Computed properties of Zn2SiMoO7 (Cm)

Zn2SiMoO7 was built from Cd2SiMoO7 (Cm; itself made from Cd2As2O7 by substitution) by replacing Cd by Zn.

PBEsol: plane-wave DFT (VASP), gave the structure
HSE06: hybrid DFT (VASP), at the PBEsol geometry
MACE-MPA-0: machine-learned potential, relaxed for itself

Computing times, on virtual CPUs of a shared server
Method | k-points | One run
PBEsol (VASP) | 5×5×5 | 4.3 min on 1 CPU
HSE06 (VASP) | 3×3×3 | 7.2 min on 6 CPUs
MACE-MPA-0 | n/a | under 1 s on 1 CPU
One run is the wall time to compute the 11-atom cell from scratch, at fixed geometry with those k-points, plus any analysis of its bands, orbitals and charges, which differs between methods.

In PBEsol, the conduction edge lies off the points of symmetry and was only roughly located, which at times puts the electron mass 10% or more off.

The crystal is monoclinic (Cm). Its primitive cell in POSCAR format:
Zn2SiMoO7
1.0
-4.2465 -0.6249 3.1266
4.2465 -0.6249 3.1266
0 5.0061 -0.0731
O Si Mo Zn
7 1 1 2
Direct
0.6133 0.935 0.2853
0.0553 0.4073 0.7121
0.4073 0.0553 0.7121
0.935 0.6133 0.2853
0.9845 0.9845 0.9738
0.5678 0.5678 0.8318
0.3903 0.3903 0.264
0.7656 0.7656 0.1032
0.254 0.254 0.9047
0.7113 0.3156 0.4638
0.3156 0.7113 0.4638

Zn has 6 O at 1.97 to 2.46 Å; Si has 4 O at 1.64 to 1.66 Å; Mo has 5 O at 1.77 to 2.11 Å.

Property | Method and value
Band gap (eV) | PBEsol gives 2.29, HSE06 gives 3.76
Formation energy (eV/atom) | PBEsol gives −2.025
Volume per atom (Å³) | PBEsol gives 12.05, MACE-MPA-0 gives 12.72
Harmonic-mean electron mass (m_e) | PBEsol gives 4.292
Harmonic-mean hole mass (m_e) | PBEsol gives 2.00

In PBEsol the gap is nearly direct; the valence edge is mainly O p; the conduction edge is mainly Mo d and O p.

At 0 K, MACE-MPA-0 finds it unstable, with imaginary vibration at the zone centre (down to 36i cm⁻¹).